InSi2N (P63/mmc)

InSi2N was derived from InSn2N (P63/mmc; itself made from Ti2AlN by substitution) by replacing Sn by Si.

Method
Structure relaxed by PBE in the program VASP. Relaxed separately: the machine-learned potential MACE-MPA-0.

Computing times, on virtual CPUs of a shared server
Method | k-points | One run
PBE (VASP) | 14×14×2 | 1.7 min on 1 CPU
MACE-MPA-0 | n/a | under 1 s on 1 CPU
One run is the wall time to compute the 8-atom cell from scratch, at fixed geometry with those k-points, plus any analysis of its bands, orbitals and charges, which differs between methods.

A machine-learned potential finds that this structure, once disturbed, distorts and gains at least 506 meV per atom. The density of states is a broadened average over interpolated bands, and can be 20% or more from the value at the Fermi level itself. In a related crystal, the density of states at E_F still moved on a denser k-mesh.

Structure
The crystal is hexagonal (P63/mmc). Its primitive cell in extended XYZ format, in Å:
8
Lattice="2.9442 0 0 -1.4721 2.5498 0 0 0 16.1441" pbc="T T T"
N 0 0 0
N 0 0 8.072
In 0 1.7 12.108
In 1.472 0.85 4.036
Si 0 1.7 1.315
Si 1.472 0.85 9.387
Si 1.472 0.85 14.83
Si 0 1.7 6.757

Properties
Property | Method and value
Formation energy (eV/atom) | PBE gives 0.480, MACE-MPA-0 gives 0.458
Volume per atom (Å³) | PBE gives 15.15, MACE-MPA-0 gives 17.60
Density of states at E_F (states/eV per atom) | PBE gives 0.27

It has no band gap in PBE.

Stability
At 0 K, MACE-MPA-0 finds it unstable, with imaginary vibration at the zone centre (down to 411i cm⁻¹). In PBE it is unstable against its elements.